Crystal record: Ca2Ni6CuAg3 (Imm2)

Ca2Ni6CuAg3 was built from CaNi3Cu2 (P6/mmm) by replacing 75% of the Cu by Ag in an ordered pattern.

r2SCAN: meta-GGA DFT (VASP), gave the structure
PBEsol: plane-wave DFT (VASP), relaxed for itself
PET-OMat-S: machine-learned potential, relaxed for itself

Computing times, on virtual CPUs of a shared Intel Xeon server
Method | k-points | One run
r2SCAN (VASP) | 7×7×7 | 2.7 min on 16 CPUs
PBEsol (VASP) | 7×7×7 | 2.7 min on 6 CPUs
PET-OMat-S | n/a | under 1 s on 1 CPU
One run is the wall time to compute the 12-atom cell from scratch, at fixed geometry with those k-points, plus any analysis of its bands, orbitals and charges, which differs between methods.

The properties listed below are for a state with no moment on Ni. The density of states is a broadened average over interpolated bands, and can be 20% or more from the value at the Fermi level itself.

Orthorhombic, Imm2 (No. 44), with a = 5.041 Å, b = 8.426 Å, c = 8.738 Å
Ca 2a (0, 0, 0.005), 2b (1/2, 0, 0.495)
Ni 8e (0.255, 0.243, 0.248), 4d (0, 0.257, 0.503)
Ag 2b (0, 1/2, 0.331), 2a (0, 0, 0.337), 2a (0, 0, 0.668)
Cu 2b (1/2, 0, 0.166)

Property | Method and value
Formation energy (eV/atom) | r2SCAN gives 0.014, PBEsol gives −0.023, PET-OMat-S gives −0.035
Volume per atom (Å³) | r2SCAN gives 15.47, PBEsol gives 15.14, PET-OMat-S gives 15.81
Bulk modulus (GPa) | PET-OMat-S gives 105
Density of states within 0.4 eV of E_F (states/eV per atom) | r2SCAN gives 0.98, PBEsol gives 1.05

It has no band gap in r2SCAN, and the states at the Fermi level are mainly Ni d.

At 0 K, PET-OMat-S finds no imaginary vibration in a supercell of 24 atoms. Its r2SCAN energy of mixing from CaNi3Cu2 and CaNi3Ag2 in the P6/mmm structure is +10 meV/atom.